Mg3ZnCd2Te6 (Cm)

Mg3ZnCd2Te6 was derived from MgCdTe2 (R3m; itself made from CdTe by substitution) by replacing 33.3% of the Cd by Zn in an ordered pattern.

PBEsol: plane-wave DFT (VASP), gave the structure
HSE06@PBE: hybrid DFT (GPAW), at the PBEsol geometry
PET-OMat-S: machine-learned potential, relaxed for itself
GLLB-SC: DFT with a model potential (GPAW), at the PBEsol geometry

Computing times, on virtual CPUs of a shared Intel Xeon server
Method | k-points | One run
PBEsol (VASP) | 3×4×4 | not given
GLLB-SC (GPAW) | 3×4×4 | 3.3 min on 2 CPUs
HSE06@PBE (GPAW) | 2×2×2 | 94 s on 4 CPUs
PET-OMat-S | n/a | under 1 s on 1 CPU
One run is the wall time to compute the 12-atom cell from scratch, at fixed geometry with those k-points, plus any analysis of its bands, orbitals and charges, which differs between methods.

Spin-orbit coupling is left out of the properties listed below, though the crystal holds Te.

Property | Method and value
Band gap (eV) | PBEsol gives 1.30, HSE06@PBE gives 2.16, GLLB-SC gives 2.39
Formation energy (eV/atom) | PBEsol gives −0.597, PET-OMat-S gives −0.670
Volume per atom (Å³) | PBEsol gives 32.67, PET-OMat-S gives 34.23
Mean static permittivity | PBEsol gives 9.7
Bulk modulus (GPa) | PBEsol gives 40, PET-OMat-S gives 35
Harmonic-mean electron mass (m_e) | PBEsol gives 0.107, GLLB-SC gives 0.138
Harmonic-mean hole mass (m_e) | PBEsol gives 0.25, GLLB-SC gives 0.31

In PBEsol the gap is direct in this ordered cell; the valence edge is mainly Te p; the conduction edge is mainly Te s and Cd s.

At 0 K, PBEsol finds no imaginary vibration at the zone centre.

Monoclinic, Cm (No. 8), with a = 7.830 Å, b = 13.570 Å, c = 7.826 Å, β = 109.4°
Mg 4b (0.500, 0.3367, 0.499), 2a (0.498, 0, 0.500)
Zn 2a (0.001, 0, 0.000)
Cd 4b (0.001, 0.3328, 0.000)
Te 4b (0.119, 0.1584, 0.877), 2a (0.641, 0, 0.878), 2a (0.121, 0, 0.359), 4b (0.125, 0.3322, 0.381)

Mg has 4 Te at 2.77 to 2.80 Å; Zn has 4 Te at 2.64 to 2.65 Å; Cd has 4 Te at 2.81 to 2.83 Å.